Relaxed structures: LuF3

Films of LuF3 with (0001) faces were cut to different thicknesses. Each has the bulk's composition, and bare surfaces. The in-plane lattice was held at the bulk's, and all atoms relaxed.

LuF3 (P-3c1), relaxed in PBE (GPAW):
{"group": "P-3c1", "cell": {"a": 6.764, "c": 6.931}, "sites": [["F", "2a", 0, 0, 0.25], ["F", "4d", "1/3", "2/3", 0.1843], ["F", "12g", 0.0716, 0.3758, 0.4227], ["Lu", "6f", 0, 0.3467, 0.75]]}

The (0001) surface of LuF3 (P-3c1), 3.4 Å film, relaxed in PBE (GPAW):
12
Lattice="6.764 0 0 -3.382 5.8578 0 0 0 15.3686" pbc="T T F"
F 4.343 0.663 6.578
F 1.784 1.765 6.578
F 4.018 3.43 6.578
F 0 3.905 6.683
F 0 0 7.684
Lu 2.52 0 7.684
Lu -1.26 2.182 7.684
Lu 2.122 3.676 7.684
F 3.382 1.953 8.686
F 0.636 2.428 8.79
F -1.598 4.093 8.79
F 0.961 5.195 8.79

The (0001) surface of LuF3 (P-3c1), 6.8 Å film, relaxed in PBE (GPAW):
24
Lattice="6.764 0 0 -3.382 5.8578 0 0 0 18.7923" pbc="T T F"
F 4.313 0.57 6.506
F 1.719 1.837 6.506
F 4.114 3.45 6.506
F 0 3.905 6.985
F 0 0 7.504
Lu 2.403 0.084 7.679
Lu 5.49 2.039 7.679
Lu 2.253 3.735 7.679
F 3.382 1.953 8.364
F 0.769 2.188 8.833
F -1.872 4.098 8.833
F 1.103 5.43 8.833
F 2.279 0.428 9.96
F 5.254 1.76 9.96
F 2.613 3.67 9.96
F 0 3.905 10.428
Lu 1.129 2.123 11.113
Lu -2.108 3.819 11.113
Lu 0.979 5.774 11.113
F 0 0 11.289
F 3.382 1.953 11.807
F -0.732 2.407 12.286
F 1.663 4.02 12.286
F -0.931 5.288 12.286

The (0001) surface of LuF3 (P-3c1), 10.3 Å film, relaxed in PBE (GPAW):
36
Lattice="6.764 0 0 -3.382 5.8578 0 0 0 22.216" pbc="T T F"
F 4.358 0.571 6.516
F 1.698 1.798 6.516
F 4.09 3.489 6.516
F 0 3.905 6.858
F 0 0 7.62
Lu 2.424 0.048 7.658
Lu 5.511 2.075 7.658
Lu 2.212 3.735 7.658
F 3.382 1.953 8.373
F 0.772 2.361 8.84
F -1.723 4.009 8.84
F 0.951 5.346 8.84
F 2.157 0.358 9.886
F 5.376 1.689 9.886
F 2.614 3.811 9.886
F 0 3.905 10.825
F 0 0 11.108
Lu 4.484 0 11.108
Lu 1.14 1.975 11.108
Lu -2.242 3.883 11.108
F 3.382 1.953 11.391
F -0.768 2.047 12.33
F 1.994 4.169 12.33
F -1.226 5.5 12.33
F 4.333 0.512 13.376
F 1.659 1.849 13.376
F 4.154 3.497 13.376
F 0 3.905 13.843
F 0 0 14.596
Lu -1.17 2.123 14.559
Lu 2.129 3.783 14.559
Lu -0.958 5.81 14.559
F 3.382 1.953 15.358
F 0.708 2.369 15.7
F -1.684 4.06 15.7
F 0.976 5.286 15.7
